Relaxed structures: MnZnO2

A uniaxial stress strained MnZnO2 along [1-100]. Positive strain is tensile. The atoms and the rest of the lattice relaxed, so that the only stress is the imposed one.

MnZnO2 (P3m1), spin-polarized, not the ground state, relaxed in PBEsol (VASP):
{"group": "P3m1", "cell": {"a": 3.3, "c": 10.624}, "sites": [["Mn", "1a", 0, 0, 0.247], ["Mn", "1c", "2/3", "1/3", 0.5079], ["O", "1a", 0, 0, 0.4395], ["O", "1a", 0, 0, 0.9427], ["O", "1c", "2/3", "1/3", 0.185], ["O", "1c", "2/3", "1/3", 0.6982], ["Zn", "1a", 0, 0, 0.756], ["Zn", "1c", "2/3", "1/3", 0.9966]]}

MnZnO2 (P3m1), -0.8% uniaxial strain along [1-100], spin-polarized, not the ground state, relaxed in PBEsol (VASP):
{"group": "Cm", "cell": {"a": 5.669, "b": 3.31, "c": 10.658, "beta": 90.02}, "sites": [["Mn", "2a", 0.0008, 0, 0.7525], ["Mn", "2a", 0.1655, 0.5, 0.4916], ["O", "2a", 0.0007, 0, 0.5608], ["O", "2a", 0.0013, 0, 0.0577], ["O", "2a", 0.1656, 0.5, 0.8155], ["O", "2a", 0.1658, 0.5, 0.3021], ["Zn", "2a", 0.0009, 0, 0.2437], ["Zn", "2a", 0.1661, 0.5, 0.0032]]}

MnZnO2 (P3m1), +0.8% uniaxial strain along [1-100], spin-polarized, not the ground state, relaxed in PBEsol (VASP):
{"group": "Cm", "cell": {"a": 5.761, "b": 3.287, "c": 10.597, "beta": 90.01}, "sites": [["Mn", "2a", 0.001, 0, 0.7534], ["Mn", "2a", 0.3317, 0, 0.4926], ["O", "2a", 0.0004, 0, 0.5602], ["O", "2a", 0.0013, 0, 0.0569], ["O", "2a", 0.3324, 0, 0.8145], ["O", "2a", 0.3326, 0, 0.3016], ["Zn", "2a", 0.0011, 0, 0.2443], ["Zn", "2a", 0.3328, 0, 0.0036]]}

MnZnO2 (P3m1), +1.6% uniaxial strain along [1-100], spin-polarized, not the ground state, relaxed in PBEsol (VASP):
{"group": "Cm", "cell": {"a": 5.806, "b": 3.278, "c": 10.559, "beta": 90.04}, "sites": [["Mn", "2a", 0.0016, 0, 0.754], ["Mn", "2a", 0.3302, 0, 0.4932], ["O", "2a", 0.0007, 0, 0.5599], ["O", "2a", 0.0029, 0, 0.0564], ["O", "2a", 0.3314, 0, 0.8139], ["O", "2a", 0.332, 0, 0.3013], ["Zn", "2a", 0.0019, 0, 0.2446], ["Zn", "2a", 0.3327, 0, 0.0039]]}

MnZnO2 (P3m1), +1.6% uniaxial strain along [1-100], other dimensions held, spin-polarized, not the ground state, relaxed in PBEsol (VASP):
{"group": "Cm", "cell": {"a": 5.806, "b": 3.299, "c": 10.625, "beta": 90.0}, "sites": [["Mn", "2a", 0.0012, 0, 0.7537], ["Mn", "2a", 0.3313, 0, 0.4931], ["O", "2a", 0.0006, 0, 0.56], ["O", "2a", 0.002, 0, 0.0567], ["O", "2a", 0.3319, 0, 0.814], ["O", "2a", 0.3323, 0, 0.3017], ["Zn", "2a", 0.0013, 0, 0.2444], ["Zn", "2a", 0.3329, 0, 0.0036]]}
